Relaxed structures: HoCoIn5

In HoCoIn5, one Co atom in 4 was replaced by Ni or Au. All runs used one cell of 28 atoms, in which the atoms and the lattice relaxed.

HoCoIn5 (P4/mmm), spin-polarized, relaxed in PBEsol:
{"group": "P4/mmm", "cell": {"a": 4.507, "c": 7.379}, "sites": [["Co", "1b", 0, 0, 0.5], ["Ho", "1a", 0, 0, 0], ["In", "1c", 0.5, 0.5, 0], ["In", "4i", 0, 0.5, 0.3057]]}

Ni substituting for Co in HoCoIn5 (P4/mmm), 1 in 4, spin-polarized, relaxed in PBEsol:
{"group": "I4/mmm", "cell": {"a": 9.028, "c": 14.746}, "sites": [["Co", "2b", 0, 0, 0.5], ["Co", "4c", 0, 0.5, 0], ["Ho", "4d", 0, 0.5, 0.25], ["Ho", "4e", 0, 0, 0.2491], ["In", "8f", 0.25, 0.25, 0.25], ["In", "16n", 0, 0.2492, 0.4027], ["In", "16n", 0, 0.2519, 0.0976], ["Ni", "2a", 0, 0, 0]]}
